Relaxed structures: Nb3Pt

In Nb3Pt, a fraction x of the Nb atoms was replaced by Zr. Every composition used one cell of 8 atoms with 6 of these sites, and the atoms and the lattice relaxed.

ZrNb2Pt (Ama2), relaxed in PBEsol (VASP):
{"group": "Ama2", "cell": {"a": 5.204, "b": 7.388, "c": 7.36}, "sites": [["Nb", "4a", 0, 0, 0.5041], ["Nb", "4b", 0.25, 0.3762, 0.3714], ["Pt", "4b", 0.25, 0.2522, 0.7501], ["Zr", "4b", 0.25, 0.1271, 0.1244]]}

ZrNb2Pt (Ama2), relaxed in r2SCAN-L (VASP):
{"group": "Ama2", "cell": {"a": 5.26, "b": 7.479, "c": 7.444}, "sites": [["Nb", "4a", 0, 0, 0.5045], ["Nb", "4b", 0.25, 0.3768, 0.3712], ["Pt", "4b", 0.25, 0.253, 0.75], ["Zr", "4b", 0.25, 0.1274, 0.1243]]}

Zr3Nb3Pt2 (R32), relaxed in PBEsol (VASP):
{"group": "R32", "cell": {"a": 7.424, "c": 9.114}, "sites": [["Nb", "9d", 0, 0.7534, 0], ["Pt", "6c", 0, 0, 0.2502], ["Zr", "9e", 0, 0.2522, 0.5]]}

Zr3Nb3Pt2 (R32), relaxed in r2SCAN-L (VASP):
{"group": "R32", "cell": {"a": 7.509, "c": 9.225}, "sites": [["Nb", "9d", 0, 0.7537, 0], ["Pt", "6c", 0, 0, 0.2509], ["Zr", "9e", 0, 0.2524, 0.5]]}

Zr5NbPt2 (P-4m2), relaxed in PBEsol (VASP):
{"group": "P-4m2", "cell": {"a": 5.355, "c": 5.308}, "sites": [["Nb", "1b", 0.5, 0.5, 0], ["Pt", "2g", 0, 0.5, 0.2497], ["Zr", "1c", 0.5, 0.5, 0.5], ["Zr", "4j", 0, 0.2522, 0.7529]]}

Zr5NbPt2 (P-4m2), relaxed in r2SCAN-L (VASP):
{"group": "P-4m2", "cell": {"a": 5.427, "c": 5.37}, "sites": [["Nb", "1b", 0.5, 0.5, 0], ["Pt", "2g", 0, 0.5, 0.2504], ["Zr", "1c", 0.5, 0.5, 0.5], ["Zr", "4j", 0, 0.2523, 0.7532]]}

Zr3Pt (Pm-3n), relaxed in PBEsol (VASP):
{"group": "Pm-3n", "cell": {"a": 5.386}, "sites": [["Pt", "2a", 0, 0, 0], ["Zr", "6c", 0, 0.5, 0.25]]}

Zr3Pt (Pm-3n), relaxed in r2SCAN-L (VASP):
{"group": "Pm-3n", "cell": {"a": 5.457}, "sites": [["Pt", "2a", 0, 0, 0], ["Zr", "6c", 0, 0.5, 0.25]]}
